Computed properties of ZnHgAsBr (R3m)

ZnHgAsBr was built from CdHgAsBr (R3m; itself made from CdTe by substitution) by replacing Cd by Zn.

Method
Structure relaxed by PBEsol in the program Quantum ESPRESSO. Relaxed separately: the machine-learned potential PET-OMAD-S and r2SCAN (our DFT code).

Computing times, on virtual CPUs of a shared Intel Xeon (Granite Rapids) server
Method | k-points | One run
PBEsol (Quantum ESPRESSO) | 9×9×9 | 2.4 min on 4 CPUs
r2SCAN (our DFT code) | 9×9×9 | not given
PET-OMAD-S | n/a | under 1 s on 1 CPU
One run is the wall time to compute the 4-atom cell from scratch, at fixed geometry with those k-points, plus any analysis of its bands, orbitals and charges, which differs between methods.

The formation energy's elemental references include the Br2 molecule.

Structure
The crystal is trigonal (R3m). Its primitive cell in extended XYZ format, in Å:
4
Lattice="0 3.6088 -2.0836 0 0 -4.1671 -7.1271 -1.2029 2.0836" pbc="T T T"
As -0.631 1.203 -2.084
Br -4.753 2.406 -4.167
Zn -0.39 0 0
Hg -3.135 1.203 -2.084

Zn has 3 As at 2.42 and 1 Br at 2.76 Å; Hg has 1 As at 2.50 and 3 Br at 2.90 Å.

Stability
At 0 K, PET-OMAD-S finds no imaginary vibration in a supercell of 16 atoms.

Properties
Formation energy (eV/atom): PBEsol gives −0.267, PET-OMAD-S gives −0.261, r2SCAN gives −0.379
Volume per atom (Å³): PBEsol gives 26.80, PET-OMAD-S gives 26.82, r2SCAN gives 27.49
Bulk modulus (GPa): PET-OMAD-S gives 39

It has no band gap in PBEsol.